Relaxed structures: TiMo7N8

The amount of C in TiMo7N8 was varied, by putting it in place of one N atom (site 4 of 4) in cells of 64 and 16 atoms. In each cell the atoms and the lattice relaxed.

TiMo7N8 (P-6m2), relaxed in rMS-RPBEl (VASP):
{"group": "P-6m2", "cell": {"a": 2.848, "c": 22.749}, "sites": [["Mo", "1a", 0, 0, 0], ["Mo", "2g", 0, 0, 0.1256], ["Mo", "2g", 0, 0, 0.2509], ["Mo", "2g", 0, 0, 0.3774], ["N", "2h", "1/3", "2/3", 0.1902], ["N", "2h", "1/3", "2/3", 0.3101], ["N", "2i", "2/3", "1/3", 0.0602], ["N", "2i", "2/3", "1/3", 0.4387], ["Ti", "1b", 0, 0, 0.5]]}

C substituting for N (site 4 of 4) in TiMo7N8 (P-6m2), 3.12% C, relaxed in r2SCAN (our DFT code):
{"group": "P3m1", "cell": {"a": 5.697, "c": 22.692}, "sites": [["C", "1a", 0, 0, 0.4388], ["Mo", "1c", "2/3", "1/3", 0.0001], ["Mo", "1c", "2/3", "1/3", 0.1257], ["Mo", "1c", "2/3", "1/3", 0.2513], ["Mo", "1c", "2/3", "1/3", 0.3778], ["Mo", "1c", "2/3", "1/3", 0.6224], ["Mo", "1c", "2/3", "1/3", 0.7491], ["Mo", "1c", "2/3", "1/3", 0.8745], ["Mo", "3d", 0.1619, 0.3238, 0.3778], ["Mo", "3d", 0.1662, 0.3323, 0.1254], ["Mo", "3d", 0.1666, 0.3331, 0.749], ["Mo", "3d", 0.1666, 0.3331, 0.8744], ["Mo", "3d", 0.1667, 0.3334, 0.9999], ["Mo", "3d", 0.167, 0.3339, 0.2508], ["Mo", "3d", 0.1684, 0.3367, 0.6225], ["N", "1a", 0, 0, 0.06], ["N", "1a", 0, 0, 0.5622], ["N", "1a", 0, 0, 0.9398], ["N", "1b", "1/3", "2/3", 0.1899], ["N", "1b", "1/3", "2/3", 0.3087], ["N", "1b", "1/3", "2/3", 0.6903], ["N", "1b", "1/3", "2/3", 0.8096], ["N", "3d", 0.0001, 0.5001, 0.0602], ["N", "3d", 0.0013, 0.5006, 0.4386], ["N", "3d", 0.3331, 0.1665, 0.3102], ["N", "3d", 0.3333, 0.1666, 0.8096], ["N", "3d", 0.3334, 0.1667, 0.69], ["N", "3d", 0.3335, 0.1667, 0.1905], ["N", "3d", 0.5001, 0.0001, 0.9398], ["N", "3d", 0.5005, 0.001, 0.5611], ["Ti", "1c", "2/3", "1/3", 0.5001], ["Ti", "3d", 0.1672, 0.3344, 0.5001]]}

C substituting for N (site 4 of 4) in TiMo7N8 (P-6m2), 3.12% C, relaxed in PBEsol (our DFT code):
{"group": "P3m1", "cell": {"a": 5.666, "c": 22.523}, "sites": [["C", "1a", 0, 0, 0.438], ["Mo", "1c", "2/3", "1/3", 0], ["Mo", "1c", "2/3", "1/3", 0.1256], ["Mo", "1c", "2/3", "1/3", 0.2512], ["Mo", "1c", "2/3", "1/3", 0.3775], ["Mo", "1c", "2/3", "1/3", 0.6228], ["Mo", "1c", "2/3", "1/3", 0.7492], ["Mo", "1c", "2/3", "1/3", 0.8745], ["Mo", "3d", 0.165, 0.33, 0.3775], ["Mo", "3d", 0.1664, 0.3328, 0.1255], ["Mo", "3d", 0.1666, 0.3332, 0.6228], ["Mo", "3d", 0.1666, 0.3332, 0.8744], ["Mo", "3d", 0.1667, 0.3333, 0.7491], ["Mo", "3d", 0.1667, 0.3334, 0.9999], ["Mo", "3d", 0.1668, 0.3336, 0.2507], ["N", "1a", 0, 0, 0.0605], ["N", "1a", 0, 0, 0.5618], ["N", "1a", 0, 0, 0.9394], ["N", "1b", "1/3", "2/3", 0.1896], ["N", "1b", "1/3", "2/3", 0.309], ["N", "1b", "1/3", "2/3", 0.6896], ["N", "1b", "1/3", "2/3", 0.8101], ["N", "3d", 0.0001, 0.5001, 0.0606], ["N", "3d", 0.0012, 0.5006, 0.4387], ["N", "3d", 0.333, 0.1665, 0.3107], ["N", "3d", 0.3333, 0.1667, 0.8101], ["N", "3d", 0.3334, 0.1667, 0.6895], ["N", "3d", 0.3336, 0.1668, 0.1899], ["N", "3d", 0.5, 0.0001, 0.9393], ["N", "3d", 0.5005, 0.0009, 0.5615], ["Ti", "1c", "2/3", "1/3", 0.5002], ["Ti", "3d", 0.1672, 0.3344, 0.5002]]}

C substituting for N (site 4 of 4) in TiMo7N8 (P-6m2), 12.5% C, relaxed in r2SCAN (our DFT code):
16
Lattice="2.8564 0 0 -1.4282 2.4737 0 0 0 22.712" pbc="T T T"
N 1.428 0.825 1.357
Mo 0 0 2.847
N 0 1.649 4.308
Mo 0 0 5.686
N 0 1.649 7.007
Mo 0 0 8.582
C 1.428 0.825 9.941
Ti 0 0 11.376
N 1.428 0.825 12.782
Mo 0 0 14.159
N 0 1.649 15.681
Mo 0 0 17.02
N 0 1.649 18.39
Mo 0 0 19.862
N 1.428 0.825 21.345
Mo 0 0 22.709

C substituting for N (site 4 of 4) in TiMo7N8 (P-6m2), 12.5% C, relaxed in PBEsol (our DFT code):
16
Lattice="2.8403 0 0 -1.4202 2.4598 0 0 0 22.5517" pbc="T T T"
N 1.42 0.82 1.355
Mo 0 0 2.825
N 0 1.64 4.262
Mo 0 0 5.641
N 0 1.64 6.962
Mo 0 0 8.51
C 1.42 0.82 9.869
Ti 0 0 11.301
N 1.42 0.82 12.698
Mo 0 0 14.067
N 0 1.64 15.565
Mo 0 0 16.904
N 0 1.64 18.275
Mo 0 0 19.723
N 1.42 0.82 21.186
Mo 0 0 22.548

C substituting for N (site 4 of 4) in TiMo7N8 (P-6m2), 12.5% C, relaxed in rMS-RPBEl (VASP):
16
Lattice="2.859 0 0 -1.4295 2.4759 0 0 0 22.7722" pbc="T T T"
N 1.429 0.825 1.362
Mo 0 0 2.852
N 0 1.651 4.309
Mo 0 0 5.694
N 0 1.651 7.021
Mo 0 0 8.594
C 1.429 0.825 9.959
Ti 0 0 11.406
N 1.429 0.825 12.827
Mo 0 0 14.206
N 0 1.651 15.728
Mo 0 0 17.072
N 0 1.651 18.449
Mo 0 0 19.918
N 1.429 0.825 21.399
Mo 0 0 22.769
